Relaxed structures: CdHg3Te4

In CdHg3Te4, every Hg atom was replaced by Mg or Zn. Each began in the structure of CdHg3Te4, and the atoms and the lattice relaxed within its symmetry.

Zn3CdTe4 (P-43m), relaxed in AM05 (VASP):
{"group": "P-43m", "cell": {"a": 6.197}, "sites": [["Cd", "1b", 0.5, 0.5, 0.5], ["Te", "4e", 0.2404, 0.2404, 0.7596], ["Zn", "3d", 0, 0, 0.5]]}

Zn3CdTe4 (P-43m), relaxed in LDA (SIESTA):
{"group": "P-43m", "cell": {"a": 6.151}, "sites": [["Cd", "1b", 0.5, 0.5, 0.5], ["Te", "4e", 0.2411, 0.2411, 0.7589], ["Zn", "3d", 0, 0, 0.5]]}
